W4CoCuAl10 (P4/mmm)

The starting structure is that of W2CuAl5 (P4/mmm), with 1/2 of the Cu replaced by Co in one ordered arrangement.

How was it computed?
Our DFT code relaxed the cell in r2SCAN, with our DFT code's soft PAW datasets, plane waves to 500 eV, Gaussian smearing of 0.1 eV. That geometry also served for PBEsol+SOC (VASP). A copy was also relaxed with PBEsol (our DFT code) and the machine-learned potential PET-OMat-S.

Computing times, on virtual CPUs of a shared AMD EPYC server
Method | k-points | One run
r2SCAN (our DFT code) | 8×8×2 | 2.1 min on 1 CPU
r2SCAN (VASP) | 8×8×2 | not given
PBEsol (our DFT code) | 8×8×2 | 80 s on 1 CPU
PBEsol+SOC (VASP) | 8×8×2 | not given
r2SCAN (our DFT code, second run) | 8×8×2 | 57 s on 2 CPUs
HSE06 (our DFT code) | 8×8×2 | 79 s on 8 CPUs
HISS (our DFT code) | 8×8×2 | 88 s on 8 CPUs
PET-OMat-S | n/a | under 1 s on 1 CPU
PBEsol+DMFT (w2dynamics) | 10×10×2 | not given
One run is the wall time to compute the 16-atom cell from scratch, at fixed geometry with those k-points, plus any analysis of its bands, orbitals and charges, which differs between methods. DMFT's k-points and times are for primitive cells, which can have fewer atoms, and one run covers its bands and all the iterations of its loop.

r2SCAN tends to overstate a metal's moments. The density of states is a broadened average over interpolated bands, and can be 20% or more from the value at the Fermi level itself. The spins were started parallel, and another order may lie lower.

Where are the atoms?
Tetragonal, P4/mmm (No. 123), with a = 3.757 Å, c = 16.381 Å
Al 4i (0, 1/2, 0.1197), 2h (1/2, 1/2, 0.2503), 4i (0, 1/2, 0.3805)
Co 1a (0, 0, 0)
Cu 1b (0, 0, 1/2)
W 2g (0, 0, 0.2503), 1c (1/2, 1/2, 0), 1d (1/2, 1/2, 1/2)

What is known of its stability?
At 0 K, PBEsol finds no imaginary vibration at the zone centre.

What does the calculation predict?
Property | r2SCAN | PBEsol | PBEsol+SOC | PET-OMat-S
Formation energy (eV/atom) | −0.153 | −0.114 | n/a | −0.103
Bulk modulus (GPa) | n/a | 166 | n/a | 149
Density of states within 0.4 eV of E_F (states/eV per atom) | 0.24 | 0.35 | 0.37 | n/a
Shear modulus (GPa) | n/a | 105 | n/a | 93

The force field EAM disagrees on the shear modulus, giving 29 GPa. The hybrid HISS in our DFT code disagrees on the density of states within 0.4 eV of E_F, giving 0.08 states/eV per atom. OFR2 in the program VASP has no result, as it failed a test of convergence.